Relaxed structures: ZnO

Films of ZnO with (110) faces were cut to different thicknesses. Each has the bulk's composition, and bare surfaces. The in-plane lattice was held at the bulk's, and all atoms relaxed.

ZnO (I4cm), relaxed in HSE06:
{"group": "I4cm", "cell": {"a": 6.407, "c": 5.213}, "sites": [["O", "8c", 0.1506, 0.3494, 0.6213], ["Zn", "8c", 0.1502, 0.3498, 0.0007]]}

The (110) surface of ZnO (I4cm), 4.5 Å film, relaxed in HSE06:
8
Lattice="5.2133 0 0 -2.6067 4.5304 0 0 0 15.7153" pbc="T T F"
O 3.255 2.265 6.443
Zn -0.12 2.265 6.618
O 0.676 0.904 7.858
Zn 2.674 0.946 7.858
O 0.676 3.626 7.858
Zn 2.674 3.585 7.858
Zn -0.12 2.265 9.098
O 3.255 2.265 9.273

The (110) surface of ZnO (I4cm), 4.5 Å film, relaxed in PBEsol:
8
Lattice="5.1963 0 0 -2.5982 4.5086 0 0 0 15.7153" pbc="T T F"
O 3.232 2.254 6.428
Zn -0.135 2.254 6.633
O 0.692 0.896 7.858
Zn 2.676 0.943 7.858
O 0.692 3.612 7.858
Zn 2.676 3.565 7.858
Zn -0.135 2.254 9.082
O 3.232 2.254 9.287

The (110) surface of ZnO (I4cm), 4.5 Å film, relaxed in r2SCAN:
8
Lattice="5.1886 0 0 -2.5943 4.5161 0 0 0 15.7153" pbc="T T F"
O 3.23 2.258 6.437
Zn -0.123 2.258 6.623
O 0.68 0.899 7.858
Zn 2.668 0.943 7.858
O 0.68 3.617 7.858
Zn 2.668 3.574 7.858
Zn -0.123 2.258 9.092
O 3.23 2.258 9.278

The (110) surface of ZnO (I4cm), 9.0 Å film, relaxed in HSE06:
16
Lattice="5.2133 0 0 -2.6067 4.5304 0 0 0 20.2239" pbc="T T F"
O 3.211 2.265 6.4
Zn -0.18 2.265 6.697
Zn 2.633 0.921 7.729
Zn 2.633 3.61 7.729
O 0.656 0.898 7.83
O 0.656 3.632 7.83
O 3.301 2.265 9.172
Zn 0.06 2.265 9.273
Zn 2.667 2.265 10.951
O 0.694 2.265 11.052
O 3.263 0.898 12.394
O -1.95 3.632 12.394
Zn 0.026 0.921 12.495
Zn 0.026 3.61 12.495
Zn 2.427 2.265 13.527
O 0.605 2.265 13.824

The (110) surface of ZnO (I4cm), 9.0 Å film, relaxed in PBEsol:
16
Lattice="5.1963 0 0 -2.5982 4.5086 0 0 0 20.2239" pbc="T T F"
O 3.179 2.254 6.39
Zn -0.212 2.254 6.742
Zn 2.628 0.915 7.731
Zn 2.628 3.593 7.731
O 0.663 0.892 7.849
O 0.663 3.616 7.849
O 3.304 2.254 9.165
Zn 0.076 2.254 9.288
Zn 2.674 2.254 10.936
O 0.706 2.254 11.059
O 3.261 0.892 12.375
O -1.935 3.616 12.375
Zn 0.03 0.915 12.493
Zn 0.03 3.593 12.493
Zn 2.386 2.254 13.482
O 0.581 2.254 13.834

The (110) surface of ZnO (I4cm), 9.0 Å film, relaxed in r2SCAN:
16
Lattice="5.1886 0 0 -2.5943 4.5161 0 0 0 20.2239" pbc="T T F"
O 3.181 2.258 6.397
Zn -0.192 2.258 6.716
Zn 2.624 0.916 7.733
Zn 2.624 3.6 7.733
O 0.655 0.895 7.844
O 0.655 3.621 7.844
O 3.289 2.258 9.168
Zn 0.071 2.258 9.281
Zn 2.665 2.258 10.943
O 0.695 2.258 11.056
O 3.25 0.895 12.38
O -1.939 3.621 12.38
Zn 0.03 0.916 12.491
Zn 0.03 3.6 12.491
Zn 2.402 2.258 13.508
O 0.587 2.258 13.827

The (110) surface of ZnO (I4cm), 13.5 Å film, relaxed in HSE06:
24
Lattice="5.2133 0 0 -2.6067 4.5304 0 0 0 24.7326" pbc="T T F"
O 3.187 2.265 6.395
Zn -0.201 2.265 6.673
Zn 2.61 0.924 7.729
Zn 2.61 3.607 7.729
O 0.631 0.897 7.813
O 0.631 3.633 7.813
Zn 0.027 2.265 9.239
O 3.268 2.265 9.178
O 0.686 2.265 11.011
Zn 2.668 2.265 10.991
Zn 0.052 0.898 12.366
O 3.289 0.905 12.366
O -1.925 3.625 12.366
Zn 0.052 3.633 12.366
O 0.686 2.265 13.721
Zn 2.668 2.265 13.742
Zn 0.027 2.265 15.494
O 3.268 2.265 15.555
O 0.631 0.897 16.92
O 0.631 3.633 16.92
Zn 2.61 0.924 17.004
Zn 2.61 3.607 17.004
Zn -0.201 2.265 18.06
O 3.187 2.265 18.338

The (110) surface of ZnO (I4cm), 13.5 Å film, relaxed in PBEsol:
24
Lattice="5.1963 0 0 -2.5982 4.5086 0 0 0 24.7326" pbc="T T F"
O 3.148 2.254 6.397
Zn -0.239 2.254 6.727
Zn 2.599 0.919 7.744
Zn 2.599 3.589 7.744
O 0.631 0.891 7.841
O 0.631 3.617 7.841
O 3.263 2.254 9.185
Zn 0.033 2.254 9.262
O 0.698 2.254 11.022
Zn 2.674 2.254 10.992
Zn 0.064 0.89 12.366
O 3.291 0.904 12.366
O -1.905 3.604 12.366
Zn 0.064 3.619 12.366
O 0.698 2.254 13.711
Zn 2.674 2.254 13.74
Zn 0.033 2.254 15.47
O 3.263 2.254 15.548
O 0.631 0.891 16.892
O 0.631 3.617 16.892
Zn 2.599 0.919 16.989
Zn 2.599 3.589 16.989
Zn -0.239 2.254 18.006
O 3.148 2.254 18.336

The (110) surface of ZnO (I4cm), 13.5 Å film, relaxed in r2SCAN:
24
Lattice="5.1886 0 0 -2.5943 4.5161 0 0 0 24.7326" pbc="T T F"
O 3.154 2.258 6.399
Zn -0.216 2.258 6.697
Zn 2.598 0.92 7.741
Zn 2.598 3.596 7.741
O 0.627 0.894 7.831
O 0.627 3.622 7.831
O 3.252 2.258 9.182
Zn 0.033 2.258 9.252
O 0.687 2.258 11.018
Zn 2.665 2.258 10.991
Zn 0.061 0.892 12.366
O 3.277 0.905 12.366
O -1.911 3.611 12.366
Zn 0.061 3.624 12.366
O 0.687 2.258 13.714
Zn 2.665 2.258 13.742
Zn 0.033 2.258 15.481
O 3.252 2.258 15.551
O 0.627 0.894 16.902
O 0.627 3.622 16.902
Zn 2.598 0.92 16.992
Zn 2.598 3.596 16.992
Zn -0.216 2.258 18.036
O 3.154 2.258 18.334
